Relaxed structures: Sc3RuPt2

Films of Sc3RuPt2 with (10-10) faces were cut to different thicknesses. Each has the bulk's composition, and bare surfaces. Indices refer to the conventional cell of the ordered crystal (P-3m1). On the cubic axes of the simpler crystal in which Ru and Pt aren't told apart, (10-10) is of the type {211}. The in-plane lattice was held at the bulk's, and all atoms relaxed.

Sc3RuPt2 (P-3m1), relaxed in PBEsol:
{"group": "P-3m1", "cell": {"a": 4.556, "c": 5.59}, "sites": [["Pt", "2d", "1/3", "2/3", 0.8285], ["Ru", "1b", 0, 0, 0.5], ["Sc", "1a", 0, 0, 0], ["Sc", "2d", "1/3", "2/3", 0.3378]]}

The (10-10) surface of Sc3RuPt2 (P-3m1), 3.9 Å film, relaxed in r2SCAN:
6
Lattice="4.5914 0 0 0 5.6326 0 0 0 15.6285" pbc="T T F"
Sc 0 1.978 6.478
Pt 0 4.615 6.765
Sc 2.296 0 7.814
Ru 2.296 2.816 7.814
Pt 0 1.018 8.864
Sc 0 3.655 9.151

The (10-10) surface of Sc3RuPt2 (P-3m1), 3.9 Å film, relaxed in PBEsol:
6
Lattice="4.5557 0 0 0 5.5903 0 0 0 15.6285" pbc="T T F"
Sc 0 1.958 6.479
Pt 0 4.576 6.777
Sc 2.278 0 7.814
Ru 2.278 2.795 7.814
Pt 0 1.015 8.852
Sc 0 3.632 9.149

The (10-10) surface of Sc3RuPt2 (P-3m1), 7.9 Å film, relaxed in r2SCAN:
12
Lattice="4.5914 0 0 0 5.6326 0 0 0 19.5711" pbc="T T F"
Sc 0 1.917 6.519
Pt 0 4.663 6.745
Sc 2.296 5.58 7.702
Ru 2.296 2.673 7.781
Pt 0 0.972 9.136
Sc 0 3.736 9.178
Sc 2.296 1.897 10.393
Pt 2.296 4.661 10.436
Ru 0 2.959 11.791
Sc 0 0.053 11.869
Pt 2.296 0.969 12.826
Sc 2.296 3.716 13.052

The (10-10) surface of Sc3RuPt2 (P-3m1), 7.9 Å film, relaxed in PBEsol:
12
Lattice="4.5557 0 0 0 5.5903 0 0 0 19.5711" pbc="T T F"
Sc 0 1.898 6.54
Pt 0 4.62 6.764
Sc 2.278 5.535 7.719
Ru 2.278 2.658 7.799
Pt 0 0.954 9.135
Sc 0 3.703 9.183
Sc 2.278 1.888 10.388
Pt 2.278 4.636 10.437
Ru 0 2.932 11.772
Sc 0 0.056 11.852
Pt 2.278 0.97 12.807
Sc 2.278 3.693 13.032

The (10-10) surface of Sc3RuPt2 (P-3m1), 11.8 Å film, relaxed in r2SCAN:
18
Lattice="4.5914 0 0 0 5.6326 0 0 0 23.5138" pbc="T T F"
Sc 0 1.889 6.499
Pt 0 4.64 6.716
Sc 2.296 5.553 7.687
Ru 2.296 2.658 7.808
Pt 0 0.96 9.115
Sc 0 3.702 9.126
Sc 2.296 1.877 10.409
Pt 2.296 4.661 10.432
Sc 0 0 11.757
Ru 0 2.816 11.757
Pt 2.296 0.972 13.082
Sc 2.296 3.756 13.105
Sc 0 1.93 14.388
Pt 0 4.673 14.398
Ru 2.296 2.974 15.706
Sc 2.296 0.079 15.827
Pt 0 0.993 16.798
Sc 0 3.743 17.014

The (10-10) surface of Sc3RuPt2 (P-3m1), 11.8 Å film, relaxed in PBEsol:
18
Lattice="4.5557 0 0 0 5.5903 0 0 0 23.5138" pbc="T T F"
Sc 0 1.87 6.536
Pt 0 4.598 6.748
Sc 2.278 5.507 7.718
Ru 2.278 2.641 7.844
Pt 0 0.941 9.129
Sc 0 3.668 9.148
Sc 2.278 1.864 10.421
Pt 2.278 4.633 10.439
Sc 0 0 11.757
Ru 0 2.795 11.757
Pt 2.278 0.958 13.075
Sc 2.278 3.727 13.093
Sc 0 1.922 14.366
Pt 0 4.649 14.385
Ru 2.278 2.949 15.67
Sc 2.278 0.084 15.796
Pt 0 0.992 16.766
Sc 0 3.72 16.978

The (10-10) surface of Sc3RuPt2 (P-3m1), 15.8 Å film, relaxed in r2SCAN:
24
Lattice="4.5914 0 0 0 5.6326 0 0 0 27.4565" pbc="T T F"
Sc 0 1.874 6.476
Pt 0 4.624 6.693
Sc 2.296 5.535 7.656
Ru 2.296 2.636 7.796
Pt 0 0.945 9.099
Sc 0 3.685 9.104
Sc 2.296 1.852 10.377
Pt 2.296 4.639 10.418
Sc 0 5.617 11.737
Ru 0 2.794 11.768
Pt 2.296 0.955 13.069
Sc 2.296 3.719 13.055
Sc 0 1.914 14.401
Pt 0 4.677 14.387
Sc 2.296 0.016 15.719
Ru 2.296 2.838 15.689
Pt 0 0.994 17.038
Sc 0 3.78 17.08
Sc 2.296 1.947 18.352
Pt 2.296 4.687 18.357
Ru 0 2.996 19.66
Sc 0 0.098 19.8
Pt 2.296 1.009 20.764
Sc 2.296 3.758 20.98

The (10-10) surface of Sc3RuPt2 (P-3m1), 15.8 Å film, relaxed in PBEsol:
24
Lattice="4.5557 0 0 0 5.5903 0 0 0 27.4565" pbc="T T F"
Sc 0 1.859 6.53
Pt 0 4.586 6.742
Sc 2.278 5.489 7.704
Ru 2.278 2.622 7.85
Pt 0 0.927 9.129
Sc 0 3.653 9.142
Sc 2.278 1.84 10.405
Pt 2.278 4.612 10.441
Ru 0 2.772 11.785
Sc 0 5.575 11.753
Pt 2.278 0.94 13.074
Sc 2.278 3.689 13.06
Sc 0 1.902 14.397
Pt 0 4.65 14.382
Sc 2.278 0.016 15.703
Ru 2.278 2.818 15.671
Pt 0 0.979 17.016
Sc 0 3.75 17.051
Sc 2.278 1.938 18.315
Pt 2.278 4.663 18.328
Ru 0 2.969 19.606
Sc 0 0.101 19.752
Pt 2.278 1.005 20.714
Sc 2.278 3.732 20.927
